Ni8Si (I4/mmm)

The starting structure is a calculated one from the Alexandria database (agm003268392).

Method
We optimised the atoms and lattice with plane-wave r2SCAN in our DFT code, keeping the symmetry. We then ran PBEsol+SOC (VASP) on the result. For comparison we relaxed it with the hybrid HSE06 (our DFT code) and PBEsol (our DFT code).

Computing times, on virtual CPUs of a shared AMD EPYC server
Method | k-points | One run
r2SCAN (our DFT code) | 10×10×10 | 2.5 min on 1 CPU
PBEsol (our DFT code) | 10×10×10 | 1.7 min on 1 CPU
PBEsol+SOC (VASP) | 10×10×10 | not given
r2SCAN (our DFT code, second run) | 10×10×10 | 4.3 min on 4 CPUs
MN15-L (VASP) | 10×10×10 | not given
HSE06 (our DFT code) | 10×10×10 | 1.7 min on 16 CPUs
HSEsol (our DFT code) | 10×10×10 | 1.9 min on 16 CPUs
PBEsol+DMFT (w2dynamics) | 10×10×10 | not given
One run is the wall time to compute the 9-atom cell from scratch, at fixed geometry with those k-points, plus any analysis of its bands, orbitals and charges, which differs between methods. DMFT's k-points and times are for primitive cells, which can have fewer atoms, and one run covers its bands and all the iterations of its loop.

r2SCAN tends to overstate a metal's moments. HSE06 tends to make a metal's bands too wide and its moments too large, so a GGA is often nearer to measurement. The density of states is a broadened average over interpolated bands, and can be 20% or more from the value at the Fermi level itself. The spins were started parallel, and another order may lie lower.

Structure
data_Ni8Si
_symmetry_space_group_name_H-M 'I4/mmm'
_symmetry_Int_Tables_number 139
_cell_length_a 7.343
_cell_length_b 7.343
_cell_length_c 3.491
_cell_angle_alpha 90
_cell_angle_beta 90
_cell_angle_gamma 90
loop_
_atom_site_label
_atom_site_fract_x
_atom_site_fract_y
_atom_site_fract_z
Si1 0 0 0
Ni1 0.3356 0.3356 0
Ni2 0 0.332 0

Stability
At 0 K, PBEsol finds no imaginary vibration at the zone centre.

Properties
Property | r2SCAN | HSE06 | PBEsol | PBEsol+SOC
Formation energy (eV/atom) | −0.166 | n/a | −0.216 | n/a
Spin moment per atom (μB) | 0.43 | 0.62 | 0.27 | 0.27
Volume per atom (Å³) | 10.46 | n/a | 10.35 | n/a
Bulk modulus (GPa) | 225 | n/a | 236 | n/a
Density of states at E_F (states/eV per atom) | 0.87 | 0.34 | 1.23 | 1.26
Shear modulus (GPa) | 99 | n/a | 97 | n/a
Debye temperature from elasticity (K) | 512 | n/a | 506 | n/a
Highest phonon at Γ (cm⁻¹) | n/a | n/a | 319 | n/a

It has no band gap in r2SCAN, and the states at the Fermi level are mainly Ni d. It has none in HSE06 or HSEsol either. Dynamical mean-field theory (PBEsol+DMFT in w2dynamics; U = 8.5 eV and J = 0.93 eV on Ni d) describes the paramagnet at 600 K. Such results depend on U and J. The paramagnet is a Fermi liquid. It has a mass enhancement of 1.8 and no large unscreened d moment.